Relaxed structures: Mg2SiO4

In Mg2SiO4, one Si atom in 8 was replaced by Mn or Au. All runs used one cell of 56 atoms, in which the atoms and the lattice relaxed.

Mn substituting for Si in Mg2SiO4 (Fd-3m), 1 in 8, spin-polarized, relaxed in r2SCAN:
{"group": "P-43m", "cell": {"a": 8.092}, "sites": [["Mg", "4e", 0.3752, 0.3752, 0.3752], ["Mg", "12i", 0.1265, 0.1265, 0.3783], ["Mn", "1a", 0, 0, 0], ["O", "4e", 0.1283, 0.1283, 0.1283], ["O", "4e", 0.3687, 0.3687, 0.6313], ["O", "12i", 0.1195, 0.3818, 0.3818], ["O", "12i", 0.1306, 0.1306, 0.6318], ["Si", "3c", 0, 0.5, 0.5], ["Si", "4e", 0.2497, 0.2497, 0.7503]]}

Mn substituting for Si in Mg2SiO4 (Fd-3m), 1 in 8, spin-polarized, relaxed in PBEsol:
{"group": "P-43m", "cell": {"a": 8.108}, "sites": [["Mg", "4e", 0.3752, 0.3752, 0.3752], ["Mg", "12i", 0.1264, 0.1264, 0.378], ["Mn", "1a", 0, 0, 0], ["O", "4e", 0.1276, 0.1276, 0.1276], ["O", "4e", 0.369, 0.369, 0.631], ["O", "12i", 0.1197, 0.3815, 0.3815], ["O", "12i", 0.1303, 0.1303, 0.6315], ["Si", "3c", 0, 0.5, 0.5], ["Si", "4e", 0.2497, 0.2497, 0.7503]]}

Au substituting for Si in Mg2SiO4 (Fd-3m), 1 in 8, spin-polarized, relaxed in r2SCAN:
{"group": "P-43m", "cell": {"a": 8.142}, "sites": [["Au", "1a", 0, 0, 0], ["Mg", "4e", 0.3754, 0.3754, 0.3754], ["Mg", "12i", 0.1286, 0.1286, 0.3831], ["O", "4e", 0.1431, 0.1431, 0.1431], ["O", "4e", 0.368, 0.368, 0.632], ["O", "12i", 0.1201, 0.3834, 0.3834], ["O", "12i", 0.1302, 0.1302, 0.6334], ["Si", "3c", 0, 0.5, 0.5], ["Si", "4e", 0.2492, 0.2492, 0.7508]]}

Au substituting for Si in Mg2SiO4 (Fd-3m), 1 in 8, spin-polarized, relaxed in PBEsol:
{"group": "P-43m", "cell": {"a": 8.157}, "sites": [["Au", "1a", 0, 0, 0], ["Mg", "4e", 0.3754, 0.3754, 0.3754], ["Mg", "12i", 0.1285, 0.1285, 0.3829], ["O", "4e", 0.1427, 0.1427, 0.1427], ["O", "4e", 0.3683, 0.3683, 0.6317], ["O", "12i", 0.1204, 0.3832, 0.3832], ["O", "12i", 0.1299, 0.1299, 0.6331], ["Si", "3c", 0, 0.5, 0.5], ["Si", "4e", 0.2492, 0.2492, 0.7508]]}
